Relaxed structures: In2PAs

One point defect at a time was put into In2PAs: As vacancy; In-on-As antisite; In vacancy. The perfect cell has 32 atoms. Its lattice was held, and the atoms relaxed.

A neutral As vacancy in In2PAs (P-4m2), 32-atom cell, relaxed in PBE (VASP):
{"group": "I-42m", "cell": {"a": 12.145, "c": 12.153}, "sites": [["As", "2b", 0, 0, 0.5], ["As", "4c", 0, 0.5, 0], ["As", "8i", 0.2351, 0.2351, 0.0039], ["In", "8i", 0.101, 0.101, 0.1335], ["In", "8i", 0.1316, 0.1316, 0.6233], ["In", "16j", 0.1245, 0.371, 0.871], ["P", "16j", 0.0015, 0.2491, 0.7457]]}
